Relaxed structures: H12CrN4Cl2I

In H12CrN4Cl2I, one Cl atom in 4 was replaced by S, Se or Br. All runs used one cell of 40 atoms, in which the atoms and the lattice relaxed.

S substituting for Cl in H12CrN4Cl2I (C2/m), 1 in 4, spin-polarized, relaxed in PBEsol (VASP):
40
Lattice="0 -7.8938 0 1.9191 3.9469 7.1863 -8.7033 0 1.0112" pbc="T T T"
I -4.355 0 0.612
H -2.239 -6.747 1.686
H -2.239 -1.146 1.686
H -0.751 -6.055 2.015
H -0.751 -1.839 2.015
H -6.679 -5.066 2.272
H -6.679 -2.827 2.272
N -1.616 -6.414 2.445
N -1.616 -1.48 2.445
H -5.226 -5.851 2.533
H -5.226 -2.043 2.533
H -2.119 -5.608 2.863
H -2.119 -2.286 2.863
N -6.037 -5.423 3.005
N -6.037 -2.471 3.005
H -6.557 -6.198 3.463
H -6.557 -1.696 3.463
Cl -3.357 -3.947 3.719
Cr -1.371 0 3.866
Cl 0.92 -3.947 4.019
Cl -7.754 0 4.289
S -3.45 0 4.259
Cr -5.573 -3.947 4.374
H -0.308 -2.224 4.75
H -0.308 2.224 4.75
H -4.574 -1.71 5.235
N -0.833 -1.467 5.229
N -0.833 1.467 5.229
H -4.574 1.71 5.235
N -5.1 -2.464 5.731
H -1.606 -1.918 5.741
H -1.606 1.918 5.741
N -5.1 2.464 5.731
H -0.164 -1.094 5.93
H -0.164 1.094 5.93
H -5.894 -2.011 6.211
H -5.894 2.011 6.211
H -4.454 -2.812 6.463
H -4.454 2.812 6.463
I -6.786 0 8.172

Se substituting for Cl in H12CrN4Cl2I (C2/m), 1 in 4, spin-polarized, relaxed in PBEsol (VASP):
40
Lattice="0 -8 0 1.9207 4 7.1296 -8.7597 0 1.0219" pbc="T T T"
I -4.395 0 0.69
H -2.215 -6.818 1.614
H -2.215 -1.182 1.614
H -0.742 -6.106 1.956
H -0.742 -1.894 1.956
H -6.726 -5.116 2.286
H -6.726 -2.884 2.286
N -1.6 -6.491 2.38
N -1.6 -1.509 2.38
H -5.269 -5.894 2.56
H -5.269 -2.106 2.56
H -2.117 -5.702 2.812
H -2.117 -2.297 2.812
N -6.089 -5.473 3.023
N -6.089 -2.527 3.023
H -6.606 -6.255 3.471
H -6.606 -1.745 3.471
Cl -3.405 -4 3.721
Cr -1.329 0 3.775
Cl 0.925 -4 4.036
Se -3.588 0 4.141
Cl -7.786 0 4.229
Cr -5.624 -4 4.393
H -0.306 -2.235 4.701
H -0.306 2.235 4.701
H -4.644 -1.767 5.248
N -0.837 -1.471 5.16
N -0.837 1.471 5.16
H -4.644 1.767 5.248
H -1.628 -1.912 5.649
H -1.628 1.912 5.649
N -5.154 -2.525 5.756
N -5.154 2.525 5.756
H -0.186 -1.1 5.877
H -0.186 1.1 5.877
H -5.947 -2.079 6.243
H -5.947 2.079 6.243
H -4.495 -2.867 6.479
H -4.495 2.867 6.479
I -6.841 0 8.122

Br substituting for Cl in H12CrN4Cl2I (C2/m), 1 in 4, spin-polarized, relaxed in PBEsol (VASP):
40
Lattice="0 -8.1022 0 2.1658 4.0511 6.7923 -9.1953 0 0.7919" pbc="T T T"
I -9.188 -4.051 0.8
H -2.471 -6.995 1.563
H -2.471 -1.107 1.563
H -1.023 -6.179 1.713
H -1.023 -1.923 1.713
H -7.028 -5.154 1.946
H -7.028 -2.948 1.946
H -5.569 -5.943 2.13
H -5.569 -2.159 2.13
N -1.788 -6.621 2.249
N -1.788 -1.481 2.249
N -6.361 -5.527 2.647
N -6.361 -2.575 2.647
H -2.3 -5.856 2.725
H -2.3 -2.246 2.725
H -6.874 -6.31 3.091
H -6.874 -1.792 3.091
Cl -3.672 -4.051 3.208
Cl -8.258 0 3.446
Cr -1.174 0 3.563
Cr -5.834 -4.051 4.003
Cl 1.192 -4.051 3.985
H -0.08 -2.247 4.428
H -0.08 2.247 4.428
Br -3.421 0 4.543
H -4.823 -1.811 4.933
N -0.59 -1.473 4.894
N -0.59 1.473 4.894
H -4.823 1.811 4.933
N -5.314 -2.607 5.381
H -1.362 -1.906 5.427
H -1.362 1.906 5.427
N -5.314 2.607 5.381
H 0.089 -1.099 5.583
H 0.089 1.099 5.583
H -6.098 -2.207 5.92
H -6.098 2.207 5.92
H -4.62 -2.974 6.059
H -4.62 2.974 6.059
I -2.41 -4.051 7.156
